Relaxed structures: Sr2CaO3

In Sr2CaO3, one Sr atom in 8 was replaced by Rb or Ba. All runs used one cell of 24 atoms, in which the atoms and the lattice relaxed.

Sr2CaO3 (P-3m1), relaxed in r2SCAN:
{"group": "P-3m1", "cell": {"a": 3.561, "c": 8.746}, "sites": [["Ca", "1a", 0, 0, 0], ["O", "1b", 0, 0, 0.5], ["O", "2d", "1/3", "2/3", 0.8459], ["Sr", "2d", "1/3", "2/3", 0.327]]}

Rb substituting for Sr in Sr2CaO3 (P-3m1), 1 in 8, spin-polarized, relaxed in r2SCAN:
{"group": "P3m1", "cell": {"a": 7.153, "c": 8.822}, "sites": [["Ca", "1b", "1/3", "2/3", 0.9969], ["Ca", "3d", 0.3312, 0.1656, 0.0007], ["O", "1a", 0, 0, 0.8447], ["O", "1b", "1/3", "2/3", 0.4979], ["O", "1c", "2/3", "1/3", 0.1555], ["O", "3d", 0.0003, 0.5001, 0.8458], ["O", "3d", 0.1748, 0.3495, 0.1424], ["O", "3d", 0.3521, 0.176, 0.5114], ["Rb", "1a", 0, 0, 0.3282], ["Sr", "1c", "2/3", "1/3", 0.6797], ["Sr", "3d", 0.1665, 0.3329, 0.672], ["Sr", "3d", 0.5002, 0.0003, 0.3268]]}

Rb substituting for Sr in Sr2CaO3 (P-3m1), 1 in 8, spin-polarized, relaxed in PBEsol:
{"group": "P3m1", "cell": {"a": 7.105, "c": 8.758}, "sites": [["Ca", "1b", "1/3", "2/3", 0.997], ["Ca", "3d", 0.3313, 0.1656, 0.0007], ["O", "1a", 0, 0, 0.8445], ["O", "1b", "1/3", "2/3", 0.4979], ["O", "1c", "2/3", "1/3", 0.1558], ["O", "3d", 0.0003, 0.5002, 0.8457], ["O", "3d", 0.1748, 0.3497, 0.1425], ["O", "3d", 0.3522, 0.1761, 0.5115], ["Rb", "1a", 0, 0, 0.3282], ["Sr", "1c", "2/3", "1/3", 0.6792], ["Sr", "3d", 0.1664, 0.3328, 0.6718], ["Sr", "3d", 0.5002, 0.0003, 0.3269]]}

Rb substituting for Sr in Sr2CaO3 (P-3m1), 1 in 8, spin-polarized, relaxed in r2SCAN+D4:
{"group": "P3m1", "cell": {"a": 7.137, "c": 8.804}, "sites": [["Ca", "1b", "1/3", "2/3", 0.9967], ["Ca", "3d", 0.3313, 0.1656, 0.0007], ["O", "1a", 0, 0, 0.845], ["O", "1b", "1/3", "2/3", 0.498], ["O", "1c", "2/3", "1/3", 0.1554], ["O", "3d", 0.0003, 0.5001, 0.8458], ["O", "3d", 0.1748, 0.3495, 0.1424], ["O", "3d", 0.352, 0.176, 0.5113], ["Rb", "1a", 0, 0, 0.3282], ["Sr", "1c", "2/3", "1/3", 0.6798], ["Sr", "3d", 0.1665, 0.3329, 0.672], ["Sr", "3d", 0.5001, 0.0003, 0.3267]]}

Ba substituting for Sr in Sr2CaO3 (P-3m1), 1 in 8, relaxed in r2SCAN:
{"group": "P3m1", "cell": {"a": 7.169, "c": 8.812}, "sites": [["Ba", "1a", 0, 0, 0.326], ["Ca", "1b", "1/3", "2/3", 0.0002], ["Ca", "3d", 0.336, 0.168, 0.9973], ["O", "1a", 0, 0, 0.8458], ["O", "1b", "1/3", "2/3", 0.499], ["O", "1c", "2/3", "1/3", 0.1551], ["O", "3d", 0.1714, 0.3429, 0.1491], ["O", "3d", 0.3413, 0.1707, 0.5055], ["O", "3d", 0.5004, 0.0009, 0.8456], ["Sr", "1c", "2/3", "1/3", 0.6737], ["Sr", "3d", 0.0001, 0.5001, 0.3273], ["Sr", "3d", 0.1674, 0.3348, 0.6752]]}

Ba substituting for Sr in Sr2CaO3 (P-3m1), 1 in 8, relaxed in PBEsol:
{"group": "P3m1", "cell": {"a": 7.12, "c": 8.749}, "sites": [["Ba", "1a", 0, 0, 0.326], ["Ca", "1b", "1/3", "2/3", 0.0002], ["Ca", "3d", 0.336, 0.168, 0.9974], ["O", "1a", 0, 0, 0.8456], ["O", "1b", "1/3", "2/3", 0.4991], ["O", "1c", "2/3", "1/3", 0.1553], ["O", "3d", 0.1714, 0.3427, 0.1495], ["O", "3d", 0.341, 0.1705, 0.5053], ["O", "3d", 0.5004, 0.0009, 0.8454], ["Sr", "1c", "2/3", "1/3", 0.6735], ["Sr", "3d", 0.0001, 0.5001, 0.3274], ["Sr", "3d", 0.1674, 0.3348, 0.6751]]}

Ba substituting for Sr in Sr2CaO3 (P-3m1), 1 in 8, relaxed in r2SCAN+D4:
{"group": "P3m1", "cell": {"a": 7.153, "c": 8.794}, "sites": [["Ba", "1a", 0, 0, 0.326], ["Ca", "1b", "1/3", "2/3", 0.0001], ["Ca", "3d", 0.3359, 0.168, 0.9973], ["O", "1a", 0, 0, 0.8459], ["O", "1b", "1/3", "2/3", 0.499], ["O", "1c", "2/3", "1/3", 0.155], ["O", "3d", 0.1714, 0.3429, 0.1489], ["O", "3d", 0.3414, 0.1707, 0.5055], ["O", "3d", 0.5004, 0.0008, 0.8457], ["Sr", "1c", "2/3", "1/3", 0.6738], ["Sr", "3d", 0.0001, 0.5, 0.3273], ["Sr", "3d", 0.1674, 0.3348, 0.6752]]}
